Relaxed structures: BiSCl

The amount of Sb in BiSCl was varied, by putting it in place of one S atom in cells of 24 and 12 atoms. In each cell the atoms and the lattice relaxed.

Sb substituting for S in BiSCl (Pnma), 12.5% Sb, spin-polarized, relaxed in r2SCAN+D3(BJ) (VASP):
24
Lattice="0 -8.0188 0 7.5372 -4.0094 -0.1514 -0.1667 4.0094 10.6814" pbc="T T T"
S 6.037 -10.992 0.283
S 6.037 -7.05 0.283
Bi 0.921 -6.937 1.419
Bi 0.921 -3.086 1.419
Cl 3.544 -9.021 2.179
Cl 3.53 -5.012 2.156
Cl 7.187 -5.012 2.978
Cl 7.087 -9.021 3.169
Bi 4.771 -7.023 3.899
Bi 4.771 -3.001 3.899
S 2.26 -7.015 4.757
S 2.26 -3.009 4.757
S 5.108 -5.012 5.702
S 5.063 -1.002 5.702
Bi 2.626 -5.012 6.5
Bi 2.607 -1.002 6.568
Cl 0.119 -2.989 7.627
Cl 0.119 0.984 7.627
Cl 3.852 -2.962 8.254
Cl 3.852 0.957 8.254
Bi 6.369 -5.012 9.106
Bi 6.387 -1.002 9.304
Sb 1.79 -5.012 10.217
S 1.23 -1.002 10.301

Sb substituting for S in BiSCl (Pnma), 12.5% Sb, spin-polarized, relaxed in rev-vdW-DF2 (VASP) (doubtful: it relaxed to a cell whose proportions differ from the given one's by over 8%):
24
Lattice="0 -8.0571 0 7.8213 -4.0286 -0.1744 -0.217 4.0286 10.1108" pbc="T T T"
S 6.324 -11.045 0.314
S 6.324 -7.084 0.314
Bi 0.976 -6.977 1.404
Bi 0.976 -3.095 1.404
Cl 3.775 -9.064 1.84
Cl 3.759 -5.036 1.889
Cl 7.492 -5.036 2.96
Cl 7.362 -9.064 3.175
Bi 4.992 -7.064 3.623
Bi 4.992 -3.008 3.623
S 2.413 -7.067 4.393
S 2.413 -3.004 4.393
S 5.214 -5.036 5.452
S 5.149 -1.007 5.477
Bi 2.675 -5.036 6.157
Bi 2.637 -1.007 6.241
Cl 0.041 -3.021 7.08
Cl 0.041 1.007 7.08
Cl 3.892 -2.988 7.952
Cl 3.892 0.974 7.952
Bi 6.562 -5.036 8.55
Bi 6.487 -1.007 8.713
Sb 1.671 -5.036 9.564
S 1.194 -1.007 9.687

Sb substituting for S in BiSCl (Pnma), 12.5% Sb, spin-polarized, relaxed in LDA (CP2K) (doubtful: it relaxed to a cell whose proportions differ from the given one's by over 8%):
24
Lattice="0 -7.9785 0 7.6363 -3.9893 -0.1554 -0.1907 3.9893 9.8788" pbc="T T T"
S 6.154 -10.943 0.355
S 6.154 -7.008 0.355
Bi 0.989 -6.908 1.363
Bi 0.989 -3.065 1.363
Cl 3.727 -8.976 1.79
Cl 3.681 -4.987 1.836
Cl 7.352 -4.987 2.934
Cl 7.261 -8.976 3.142
Bi 4.917 -6.996 3.548
Bi 4.917 -2.977 3.548
S 2.35 -7.012 4.274
S 2.35 -2.961 4.274
S 5.107 -4.987 5.359
S 5.066 -0.997 5.388
Bi 2.577 -4.987 6.005
Bi 2.558 -0.997 6.117
Cl 0.025 -2.974 6.887
Cl 0.025 0.98 6.887
Cl 3.798 -2.972 7.8
Cl 3.798 0.978 7.8
Bi 6.379 -4.987 8.377
Bi 6.331 -0.997 8.522
Sb 1.638 -4.987 9.319
S 1.202 -0.997 9.435

Sb substituting for S in BiSCl (Pnma), 25% Sb, relaxed in r2SCAN+D3(BJ) (VASP):
12
Lattice="0 -3.9708 0 -8.0557 0 0.4674 0.611 0 -10.2789" pbc="T T T"
S -1.003 -2.978 -9.984
Bi -6.755 -2.978 -8.249
Cl -3.152 -0.993 -7.962
Cl 0.111 -0.993 -6.512
Bi -2.297 -2.978 -6.106
S -4.975 -2.978 -5.794
S -2.532 -0.993 -4.258
Bi -5.118 -0.993 -3.955
Cl -7.744 -2.978 -2.743
Cl -4.248 -2.978 -2.061
Bi -0.857 -0.993 -1.412
Sb -6.098 -0.993 0.165

Sb substituting for S in BiSCl (Pnma), 25% Sb, relaxed in rev-vdW-DF2 (VASP):
12
Lattice="0 -3.9743 0 -8.0906 0 0.5187 0.6828 0 -10.2184" pbc="T T T"
S -0.969 -2.981 -10.078
Bi -6.754 -2.981 -8.157
Cl -2.891 -0.994 -7.817
Cl 0.224 -0.994 -6.364
Bi -2.171 -2.981 -5.856
S -4.905 -2.981 -5.819
Bi -5.298 -0.994 -3.996
S -2.636 -0.994 -4.036
Cl -7.829 -2.981 -2.902
Cl -4.519 -2.981 -1.99
Bi -0.729 -0.994 -1.476
Sb -5.971 -0.994 0.292

Sb substituting for S in BiSCl (Pnma), 25% Sb, relaxed in LDA (CP2K):
12
Lattice="0 -3.9225 0 -7.9342 0 0.4773 0.6299 0 -10.0139" pbc="T T T"
S -1.023 -2.942 -9.898
Bi -6.668 -2.942 -8.013
Cl -2.809 -0.981 -7.69
Cl 0.216 -0.981 -6.227
S -4.827 -2.942 -5.742
Bi -2.118 -2.942 -5.716
Bi -5.259 -0.981 -3.945
S -2.613 -0.981 -3.925
Cl -7.701 -2.942 -2.948
Cl -4.48 -2.942 -1.931
Bi -0.703 -0.981 -1.462
Sb -5.84 -0.981 0.278
